Orthorhombic Ba2EuInP3 from first principles

The starting structure is that of Ba3InAs3 (Pnma), with the Ba on one of its sites replaced by Eu, and As replaced by P.

Method
VASP relaxed the atoms and the lattice in PBE+U, with PBE PAW potentials (P, In_d, Ba_sv_GW, Eu), a 520 eV cutoff, Gaussian smearing of 0.1 eV, U = 6 eV on Eu f and 2×6×2 k-points along the computed cell's own vectors. The spins are collinear and spin–orbit coupling is left out, so no moment has an orbital part. An atom's moment is the part within a sphere round it, so the atoms' moments needn't add up to the cell's. In a test, a search of spin orders like the one below ended with antiparallel spins for three in four known antiferromagnets, and with parallel ones for seven in eight ferromagnets.

Computing times, on virtual CPUs of a shared server
Method | k-points | Work | Runs | Total CPU time
PBE+U (VASP) | 2×6×2 | 1 cell of 28 atoms, relaxed | 5 | 53 h
A total includes any relaxation, mostly from another method's geometry, and further runs for band edges, spin states, other properties or references, whose cells and meshes can differ.

The PBE+U formation energy is against the pure elements, each relaxed by the same method, and has no fitted corrections. In a test on known compounds, such values lay typically 0.05 eV per atom from measured enthalpies, and over 0.18 in one case of ten. It doesn't show whether the crystal is stable against other compounds.

Results
Property | Method and value
Net spin moment of the 28-atom cell | PBE+U gives 28.00 μB
Formation energy | PBE+U gives −0.959 eV/atom
Volume | PBE+U gives 30.69 Å³ per atom

In PBE+U the state given has parallel spins, and a gap at the computed k-points. Its spins started with sizes of 7 μB on Eu. The crystal was first relaxed from a start with parallel spins, and two other patterns of signs were then tried at that geometry. The first state is the one given. The nearest other had antiparallel spins that cancel, and lay within 1 meV per atom of Eu of it, above or below. So small a difference leaves the true order open. The relaxation kept the symmetry of the atoms and their starting spins. Any distortions of under 0.02 Å were then averaged out.

Structure
The crystal is orthorhombic, Pnma (No. 62), with a = 14.024 Å, b = 4.399 Å, c = 13.930 Å. These and the sites are of the conventional cell, and the computed one has 28 atoms.

Element | Site | Position | Spin moment in PBE+U (μB)
P | 4c | 0.2819, 1/4, 0.3750 | −0.02
P | 4c | 0.4286, 1/4, 0.1184 | −0.01
P | 4c | 0.0524, 3/4, 0.1396 | −0.02
In | 4c | 0.4575, 1/4, 0.3000 | 0.00
Ba | 4c | 0.0928, 3/4, 0.3955 | 0.00
Ba | 4c | 0.2162, 1/4, 0.6910 | 0.00
Eu | 4c | 0.1206, 1/4, 0.9863 | 6.73